Hexagonal Tb2CoGe3 from first principles

The starting structure is that of Eu2PdSi3 (P6/mmm), with Eu replaced by Tb, Pd replaced by Co, and Si replaced by Ge.

Method
VASP relaxed the atoms and the lattice in PBE, with PBE PAW potentials (Co, Ge_d, Tb_3), a 520 eV cutoff, Gaussian smearing of 0.1 eV and 4×4×7 k-points along the computed cell's own vectors. The spins are collinear and spin–orbit coupling is left out, so no moment has an orbital part. An atom's moment is the part within a sphere round it, so the atoms' moments needn't add up to the cell's.

Computing times, on virtual CPUs of a shared server
Method | k-points | Work | Runs | Total CPU time
PBE (VASP) | 4×4×7 | 1 cell of 12 atoms, relaxed | 6 | 6 h
A total includes any relaxation, mostly from another method's geometry, and further runs for band edges, spin states, other properties or references, whose cells and meshes can differ.

The 4f electrons of Tb are frozen in the core, as in Tb³⁺, so no computed moment includes theirs. By Hund's rules the free ion has 9 μB, from spin and orbit together, and a crystal's field can lower that. The PBE formation energy is against the pure elements, each relaxed by the same method, and has no fitted corrections. In a test on known compounds, such values lay typically 0.05 eV per atom from measured enthalpies, and over 0.18 in one case of ten. It doesn't show whether the crystal is stable against other compounds.

Structure
The crystal is hexagonal, P6/mmm (No. 191), with a = 8.262 Å, c = 4.035 Å. These and the sites are of the conventional cell, and the computed one has 12 atoms.

Element | Site | Position | Spin moment in PBE, without the 4f electrons of Tb (μB)
Co | 2d | 1/3, 2/3, 1/2 | 0.00
Ge | 6m | 0.1733, 0.3466, 1/2 | 0.00
Tb | 3f | 0, 1/2, 0 | 0.00
Tb | 1a | 0, 0, 0 | 0.00

Results
Property | Method and value
Net spin moment of the 12-atom cell, without the 4f electrons of Tb | PBE gives 0.00 μB
Formation energy | PBE gives −0.674 eV/atom
Volume | PBE gives 19.88 Å³ per atom

In PBE the state given has no atom with a moment of 0.1 μB or more, and no gap or one of under 0.1 eV. Its spins started with sizes of 2.5 μB on Co. The crystal was first relaxed from a start with parallel spins, and two other patterns of signs were then tried at that geometry. Both ended with much the same moments as the first. An order that wasn't tried may lie lower. The relaxation kept the symmetry of the atoms and their starting spins. Any distortions of under 0.02 Å were then averaged out.